Relaxed structures: Sc2Ta2GaAs

One point defect at a time was put into Sc2Ta2GaAs: Sc-on-Ga antisite; As vacancy; Ga-on-As antisite. The perfect cell has 36 atoms. Its lattice was held, and the atoms relaxed.

A neutral Sc-on-Ga antisite in Sc2Ta2GaAs (F222), 36-atom cell, relaxed in PBE:
{"group": "C222", "cell": {"a": 8.913, "b": 15.845, "c": 9.314}, "sites": [["As", "2b", 0, 0.5, 0], ["As", "2d", 0, 0, 0.5], ["As", "4g", 0, 0.1658, 0], ["As", "4h", 0, 0.3338, 0.5], ["Ga", "2a", 0, 0, 0], ["Ga", "4g", 0, 0.3317, 0], ["Ga", "4h", 0, 0.1678, 0.5], ["Sc", "2c", 0, 0.5, 0.5], ["Sc", "8l", 0.0901, 0.0826, 0.2511], ["Sc", "8l", 0.0905, 0.248, 0.7503], ["Sc", "8l", 0.0907, 0.4124, 0.2436], ["Ta", "4k", 0.25, 0.25, 0.1009], ["Ta", "4k", 0.25, 0.25, 0.3999], ["Ta", "8l", 0.2449, 0.088, 0.6038], ["Ta", "8l", 0.2499, 0.4164, 0.9001]]}

A neutral As vacancy in Sc2Ta2GaAs (F222), 36-atom cell, relaxed in PBE:
{"group": "C222", "cell": {"a": 8.913, "b": 15.845, "c": 9.314}, "sites": [["As", "2c", 0, 0.5, 0.5], ["As", "4g", 0, 0.3314, 0], ["As", "4h", 0, 0.1661, 0.5], ["Ga", "2b", 0, 0.5, 0], ["Ga", "2d", 0, 0, 0.5], ["Ga", "4g", 0, 0.1614, 0], ["Ga", "4h", 0, 0.3334, 0.5], ["Sc", "8l", 0.0894, 0.2499, 0.2491], ["Sc", "8l", 0.0896, 0.0824, 0.753], ["Sc", "8l", 0.0905, 0.4167, 0.7502], ["Ta", "4k", 0.25, 0.25, 0.6005], ["Ta", "4k", 0.25, 0.25, 0.8989], ["Ta", "8l", 0.2493, 0.4174, 0.0966], ["Ta", "8l", 0.2497, 0.0828, 0.3961]]}

A neutral Ga-on-As antisite in Sc2Ta2GaAs (F222), 36-atom cell, relaxed in PBE:
{"group": "C222", "cell": {"a": 8.913, "b": 15.845, "c": 9.314}, "sites": [["As", "2c", 0, 0.5, 0.5], ["As", "4g", 0, 0.3321, 0], ["As", "4h", 0, 0.1668, 0.5], ["Ga", "2a", 0, 0, 0], ["Ga", "2b", 0, 0.5, 0], ["Ga", "2d", 0, 0, 0.5], ["Ga", "4g", 0, 0.163, 0], ["Ga", "4h", 0, 0.3331, 0.5], ["Sc", "8l", 0.0887, 0.4165, 0.7505], ["Sc", "8l", 0.0897, 0.2496, 0.2495], ["Sc", "8l", 0.0907, 0.0827, 0.7498], ["Ta", "4k", 0.25, 0.25, 0.6006], ["Ta", "4k", 0.25, 0.25, 0.901], ["Ta", "8l", 0.2482, 0.4158, 0.1013], ["Ta", "8l", 0.2495, 0.4162, 0.4001]]}
